Computed properties of GeCSn6 (Cmm2)

GeCSn6 was derived from GeSi3 (Cmme; itself made from Si by substitution) by replacing 50% of the Ge by C in an ordered pattern, then replacing Si by Sn.

How was it computed?
Structure relaxed by r2SCAN in the program VASP. Relaxed separately: PBEsol (GPAW) and the machine-learned potential PET-MAD-S 1.6.

Computing times, on virtual CPUs of a shared Intel Xeon server
Method | k-points | One run
r2SCAN (VASP) | 10×10×4 | not given
r2SCAN (GPAW) | 10×10×4 | 9.5 min on 8 CPUs
PBEsol (GPAW) | 10×10×4 | 2.9 min on 8 CPUs
HSE06 (VASP) | 10×10×4 | not given
PET-MAD-S 1.6 | n/a | under 1 s on 1 CPU
One run is the wall time to compute the 8-atom cell from scratch, at fixed geometry with those k-points, plus any analysis of its bands, orbitals and charges, which differs between methods. HSE06 (VASP) takes its exact exchange from every second k-point along each axis.

A machine-learned potential finds that this structure, once disturbed, distorts and gains at least 64 meV per atom. In a related crystal, the density of states at E_F still moved on a denser k-mesh. The formation energy's elemental references include diamond-cubic C. The density of states is a broadened average over interpolated bands, and can be 20% or more from the value at the Fermi level itself.

What does the calculation predict?
Formation energy (eV/atom): r2SCAN gives 0.505, PBEsol gives 0.473, PET-MAD-S 1.6 gives 0.521
Volume per atom (Å³): r2SCAN gives 29.86, PBEsol gives 29.18, PET-MAD-S 1.6 gives 29.84
Density of states at E_F (states/eV per atom): r2SCAN gives 0.23, PBEsol gives 0.25

It has no band gap in r2SCAN, and the states at the Fermi level are mainly Sn p. It has none in HSE06 either.

What is known of its stability?
At 0 K, PET-MAD-S 1.6 finds it unstable, with imaginary vibration at the zone centre (down to 174i cm⁻¹). In r2SCAN it is unstable against its elements.

Where are the atoms?
{"space_group": "Cmm2 (No. 35)", "abc_angstrom": [4.316, 10.914, 10.142], "angles": [90, 90, 90], "sites": [["Sn", "4e", 0, 0.3367, 0.3101], ["Sn", "2a", 0, 0, 0.9143], ["Sn", "2b", 0, 0.5, 0.0887], ["Sn", "4e", 0, 0.1728, 0.7065], ["C", "2b", 0, 0.5, 0.4436], ["Ge", "2a", 0, 0, 0.5202]]}